ThS3 (P21/m)

This crystal was built from ThSe3 (P21/m) by replacing Se by S.

Method
Structure relaxed by r2SCAN+D3(BJ) in our DFT code. Also run on that structure: the hybrid HSEsol (VASP). Relaxed separately: rVV10 (our DFT code) and the machine-learned potential MACE-MPA-0+D3(BJ).

Computing times, on virtual CPUs of a shared Intel Xeon (Granite Rapids) server
Method | k-points | One run
r2SCAN+D3(BJ) (our DFT code) | 4×6×3 | 83 s on 1 CPU
rVV10 (our DFT code) | 4×6×3 | 49 s on 1 CPU
mBJ (VASP) | 4×6×3 | not given
HSEsol (VASP) | 3×3×2 | not given
MACE-MPA-0+D3(BJ) | n/a | under 1 s on 1 CPU
One run is the wall time to compute the 8-atom cell from scratch, at fixed geometry with those k-points, plus any analysis of its bands, orbitals and charges, which differs between methods.

Spin-orbit coupling is left out of the properties listed below, though the crystal holds Th. The formation energy's elemental references include the S8 molecule.

Structure
The crystal is monoclinic, P21/m (No. 11), with a = 5.463 Å, b = 4.159 Å, c = 9.083 Å, β = 97.2°. Its sites are S 2e (0.237, 1/4, 0.442), 2e (0.481, 3/4, 0.163), 2e (0.139, 1/4, 0.844); Th 2e (0.716, 1/4, 0.339). Th has 8 S at 2.83 to 2.89 Å.

Properties
Property | r2SCAN+D3(BJ) | HSEsol | rVV10 | MACE-MPA-0+D3(BJ)
Band gap (eV) | 2.23 | 2.76 | 1.77 | n/a
Formation energy (eV/atom) | −1.848 | n/a | −1.691 | −1.654
Volume per atom (Å³) | 25.59 | n/a | 26.03 | 24.34
Bulk modulus (GPa) | 35 | n/a | 37 | 45
Harmonic-mean electron mass (m_e) | 0.786 | n/a | 0.650 | n/a
Shear modulus (GPa) | 19 | n/a | 18 | 19

In r2SCAN+D3(BJ) the gap is indirect; the valence edge is mainly S p; the conduction edge is mainly S p. mBJ in the program VASP disagrees on the harmonic-mean electron mass, giving 1.154 m_e.

Stability
At 0 K, rVV10 finds no imaginary vibration at the zone centre.